PbCdSeTe (P-4m2)

PbCdSeTe was derived from HgZnSeTe (P-4m2; itself made from ZnTe by substitution) by replacing Zn by Cd, then rearranging the Se and Te atoms into a pattern of space group Pmm2, then replacing Hg by Pb.

How was it computed?
r2SCAN: meta-GGA DFT (VASP), gave the structure
HSE06: hybrid DFT (VASP), at the r2SCAN geometry
PBEsol: plane-wave DFT (VASP), relaxed for itself

Computing times, on virtual CPUs of a shared Intel Xeon server
Method | k-points | One run
r2SCAN (VASP) | 6×6×2 | not given
r2SCAN (GPAW) | 6×6×2 | 8.7 min on 8 CPUs
PBEsol (VASP) | 6×6×2 | not given
HLE17 (VASP) | 6×6×2 | not given
HSE06 (VASP) | 3×3×1 | not given
M06-SX (VASP) | 3×3×1 | not given
One run is the wall time to compute the 8-atom cell from scratch, at fixed geometry with those k-points, plus any analysis of its bands, orbitals and charges, which differs between methods.

A machine-learned potential finds that this structure, once disturbed, distorts and gains at least 51 meV per atom. Spin-orbit coupling is left out of the properties listed below, though the crystal holds Pb and Te.

Where are the atoms?
{"space_group": "P-4m2 (No. 115)", "abc_angstrom": [4.664, 4.664, 13.83], "angles": [90, 90, 90], "sites": [["Cd", "2f", 0.5, 0.5, 0.2316], ["Se", "2g", 0.5, 0, 0.1315], ["Te", "2g", 0, 0.5, 0.3487], ["Pb", "1a", 0, 0, 0], ["Pb", "1d", 0, 0, 0.5]]}

What does the calculation predict?
Method | Band gap (eV) | Formation energy (eV/atom) | Volume per atom (Å³) | Harmonic-mean electron mass (m_e)
r2SCAN | 0.89 | −0.460 | 37.61 | 0.288
HSE06 | 1.23 | n/a | n/a | n/a
PBEsol | 0.52 | −0.282 | 36.55 | 0.264

In r2SCAN the gap is indirect; the valence edge is mainly Se p, Te p and Pb s; the conduction edge is mainly Cd s and Pb p.

What is known of its stability?
At 0 K, PBEsol finds it unstable, with imaginary vibration at the zone centre (down to 28i cm⁻¹).